Relaxed structures: CdZnSSe

In CdZnSSe, every Zn atom was replaced by Mg or Hg. Each began in the structure of CdZnSSe, and the atoms and the lattice relaxed within its symmetry.

CdZnSSe (Pmm2), relaxed in r2SCAN (our DFT code):
{"group": "Pmm2", "cell": {"a": 4.027, "b": 4.078, "c": 5.83}, "sites": [["Cd", "1a", 0, 0, 0.0134], ["S", "1b", 0, 0.5, 0.2737], ["Se", "1c", 0.5, 0, 0.7241], ["Zn", "1d", 0.5, 0.5, 0.4889]]}

CdZnSSe (Pmm2), relaxed in SG4 (VASP):
{"group": "Pmm2", "cell": {"a": 4.0, "b": 4.055, "c": 5.787}, "sites": [["Cd", "1a", 0, 0, 0.014], ["S", "1b", 0, 0.5, 0.2736], ["Se", "1c", 0.5, 0, 0.7239], ["Zn", "1d", 0.5, 0.5, 0.4884]]}

CdZnSSe (Pmm2), relaxed in PBEsol+D3(BJ) (GPAW):
{"group": "Pmm2", "cell": {"a": 3.956, "b": 4.008, "c": 5.725}, "sites": [["Cd", "1a", 0, 0, 0.014], ["S", "1b", 0, 0.5, 0.273], ["Se", "1c", 0.5, 0, 0.7246], ["Zn", "1d", 0.5, 0.5, 0.4884]]}

CdMgSSe (Pmm2), relaxed in SG4 (VASP):
{"group": "Pmm2", "cell": {"a": 4.161, "b": 4.172, "c": 5.82}, "sites": [["Cd", "1a", 0, 0, 0.0129], ["Mg", "1d", 0.5, 0.5, 0.4859], ["S", "1b", 0, 0.5, 0.2619], ["Se", "1c", 0.5, 0, 0.7393]]}

CdMgSSe (Pmm2), relaxed in PBEsol+D3(BJ) (GPAW):
{"group": "Pmm2", "cell": {"a": 4.127, "b": 4.131, "c": 5.746}, "sites": [["Cd", "1a", 0, 0, 0.0128], ["Mg", "1d", 0.5, 0.5, 0.4859], ["S", "1b", 0, 0.5, 0.261], ["Se", "1c", 0.5, 0, 0.7403]]}

CdHgSSe (Pmm2), relaxed in r2SCAN (our DFT code):
{"group": "Pmm2", "cell": {"a": 4.268, "b": 4.272, "c": 6.011}, "sites": [["Cd", "1a", 0, 0, 0.9876], ["Hg", "1d", 0.5, 0.5, 0.512], ["S", "1c", 0.5, 0, 0.7535], ["Se", "1b", 0, 0.5, 0.2469]]}

CdHgSSe (Pmm2), relaxed in SG4 (VASP):
{"group": "Pmm2", "cell": {"a": 4.236, "b": 4.24, "c": 5.979}, "sites": [["Cd", "1a", 0, 0, 0.9873], ["Hg", "1d", 0.5, 0.5, 0.5127], ["S", "1c", 0.5, 0, 0.7527], ["Se", "1b", 0, 0.5, 0.2473]]}

CdHgSSe (Pmm2), relaxed in PBEsol+D3(BJ) (GPAW):
{"group": "Pmm2", "cell": {"a": 4.188, "b": 4.197, "c": 5.914}, "sites": [["Cd", "1a", 0, 0, 0.9874], ["Hg", "1d", 0.5, 0.5, 0.5128], ["S", "1c", 0.5, 0, 0.7543], ["Se", "1b", 0, 0.5, 0.2455]]}
